Tetragonal CaAuRuSi2 from first principles

CaAuRuSi2 was modelled from CaPdRuGe2 (I-4m2) by replacing Ge by Si, then replacing Pd by Au.

r2SCAN: meta-GGA DFT (our DFT code), gave the structure
HSE06: hybrid DFT (our DFT code), relaxed for itself
PBEsol: plane-wave DFT (our DFT code), relaxed for itself
RPA@r2SCAN: random-phase approximation (VASP), at the r2SCAN geometry

Computing times, on virtual CPUs of a shared AMD EPYC server
Method | k-points | One run
r2SCAN (our DFT code) | 10×10×10 | 61 s on 1 CPU
r2SCAN (VASP) | 10×10×10 | not given
PBEsol (our DFT code) | 10×10×10 | 34 s on 1 CPU
rSCAN (VASP) | 10×10×10 | not given
r2SCAN-L (VASP) | 10×10×10 | not given
HISS (our DFT code) | 8×8×8 | 70 s on 4 CPUs
HSE06 (our DFT code) | 8×8×8 | 48 s on 4 CPUs
RPA@r2SCAN (VASP) | n/a | not given
One run is the wall time to compute the 5-atom cell from scratch, at fixed geometry with those k-points, plus any analysis of its bands, orbitals and charges, which differs between methods. The RPA's time for a cell covers about twenty starts of its program, on the primitive cell and several k-meshes, which count as one run.

The RPA's numerical error is about 5 meV per atom in a crystal with a clear gap and 15 in one without, or at times three times that, so it doesn't resolve smaller differences. HSE06 tends to make a metal's bands too wide and its moments too large, so a GGA is often nearer to measurement. The density of states is a broadened average over interpolated bands, and can be 20% or more from the value at the Fermi level itself.

data_CaAuRuSi2
_symmetry_space_group_name_H-M 'I-4m2'
_symmetry_Int_Tables_number 119
_cell_length_a 4.1
_cell_length_b 4.1
_cell_length_c 10.294
_cell_angle_alpha 90
_cell_angle_beta 90
_cell_angle_gamma 90
loop_
_atom_site_label
_atom_site_fract_x
_atom_site_fract_y
_atom_site_fract_z
Ca1 0 0 0
Si1 0 0 0.3821
Ru1 0.5 0 0.25
Au1 0 0.5 0.25

Property | r2SCAN | HSE06 | PBEsol | RPA@r2SCAN
Formation energy (eV/atom) | −0.585 | −0.576 | −0.590 | −0.459
Volume per atom (Å³) | 17.30 | 17.16 | 17.02 | n/a
Bulk modulus (GPa) | n/a | 131 | 130 | n/a
Density of states at E_F (states/eV per atom) | 0.47 | 0.30 | 0.48 | n/a
Shear modulus (GPa) | n/a | 82 | 68 | n/a
Debye temperature from elasticity (K) | n/a | 418 | 384 | n/a
Highest phonon at Γ (cm⁻¹) | 439 | 453 | 450 | n/a

It has no band gap in r2SCAN. It has none in HISS or HSE06 either. The machine-learned potential MACE-MPA-0 disagrees on the shear modulus, giving 47 GPa.

At 0 K, r2SCAN finds no imaginary vibration at the zone centre.